Relaxed structures: KIr4O8

A uniaxial stress strained KIr4O8 along [001]. Positive strain is tensile. The atoms and the rest of the lattice relaxed, so that the only stress is the imposed one.

KIr4O8 (I4/m), -1% uniaxial strain along [001], relaxed in PBE (VASP):
{"group": "I4/m", "cell": {"a": 10.116, "c": 3.181}, "sites": [["Ir", "8h", 0.1485, 0.3333, 0.5], ["K", "2b", 0, 0, 0.5], ["O", "8h", 0.0463, 0.6608, 0.5], ["O", "8h", 0.1506, 0.2012, 0]]}

KIr4O8 (I4/m), +1% uniaxial strain along [001], relaxed in PBE (VASP):
{"group": "I4/m", "cell": {"a": 10.048, "c": 3.245}, "sites": [["Ir", "8h", 0.148, 0.3328, 0.5], ["K", "2b", 0, 0, 0.5], ["O", "8h", 0.0481, 0.6604, 0.5], ["O", "8h", 0.15, 0.2023, 0]]}

KIr4O8 (I4/m), +2% uniaxial strain along [001], relaxed in PBE (VASP):
{"group": "I4/m", "cell": {"a": 10.018, "c": 3.277}, "sites": [["Ir", "8h", 0.1477, 0.3327, 0.5], ["K", "2b", 0, 0, 0.5], ["O", "8h", 0.0488, 0.6601, 0.5], ["O", "8h", 0.1498, 0.2028, 0]]}

KIr4O8 (I4/m), +2% uniaxial strain along [001], other dimensions held, relaxed in PBE (VASP):
{"group": "I4/m", "cell": {"a": 10.079, "c": 3.277}, "sites": [["Ir", "8h", 0.1478, 0.3333, 0.5], ["K", "2b", 0, 0, 0.5], ["O", "8h", 0.0482, 0.6597, 0.5], ["O", "8h", 0.1512, 0.2039, 0]]}
